Relaxed structures: Nb

Films of Nb with (001) faces were cut to different thicknesses. Each has the bulk's composition, and bare surfaces. The in-plane lattice was held at the bulk's, and all atoms relaxed.

The (001) surface of Nb (Im-3m), 9.9 Å film, relaxed in PBE (GPAW):
6
Lattice="3.3056 0 0 0 3.3056 0 0 0 21.274" pbc="T T F"
Nb 1.653 1.653 6.678
Nb 0 0 8.143
Nb 1.653 1.653 9.763
Nb 0 0 11.511
Nb 1.653 1.653 13.131
Nb 0 0 14.596

The (001) surface of Nb (Im-3m), 13.2 Å film, relaxed in PBE (GPAW):
8
Lattice="3.3056 0 0 0 3.3056 0 0 0 24.5836" pbc="T T F"
Nb 1.653 1.653 6.715
Nb 0 0 8.149
Nb 1.653 1.653 9.796
Nb 0 0 11.504
Nb 1.653 1.653 13.08
Nb 0 0 14.787
Nb 1.653 1.653 16.435
Nb 0 0 17.869
